Monoclinic Ba2SrCdGe4Si from first principles

Ba2SrCdGe4Si was derived from Sr3CdGe4Si (Cm; itself made from Sr3Al2Ge4 by substitution) by replacing 66.7% of the Sr by Ba in an ordered pattern.

Structure relaxed by PBEsol in the program VASP. Relaxed separately: the machine-learned potential PET-MAD-S 1.6.

Computing times, on virtual CPUs of a shared server
Method | k-points | One run
PBEsol (VASP) | 8×8×4 | not given
r2SCAN (GPAW) | 8×8×4 | 7.9 min on 8 CPUs
HSE06 (VASP) | 4×4×2 | not given
PET-MAD-S 1.6 | n/a | under 1 s on 1 CPU
One run is the wall time to compute the 9-atom cell from scratch, at fixed geometry with those k-points, plus any analysis of its bands, orbitals and charges, which differs between methods.

The crystal is monoclinic, Cm (No. 8), with a = 12.524 Å, b = 4.344 Å, c = 9.041 Å, β = 108.6°. Its sites are Si 2a (0.2850, 0, 0.647); Ge 2a (0.3015, 0, 0.938), 2a (0.7331, 0, 0.047), 2a (0.1026, 0, 0.408), 2a (0.8809, 0, 0.613); Sr 2a (0.3894, 0, 0.314); Ba 2a (0.0170, 0, 0.018), 2a (0.5978, 0, 0.684); Cd 2a (0.6927, 0, 0.330).

At 0 K, PET-MAD-S 1.6 finds no imaginary vibration in a supercell of 36 atoms.

Property | Method and value
Formation energy (eV/atom) | PBEsol gives −0.449, PET-MAD-S 1.6 gives −0.501
Volume per atom (Å³) | PBEsol gives 25.89, PET-MAD-S 1.6 gives 26.57
Bulk modulus (GPa) | PET-MAD-S 1.6 gives 43

It has no band gap in PBEsol.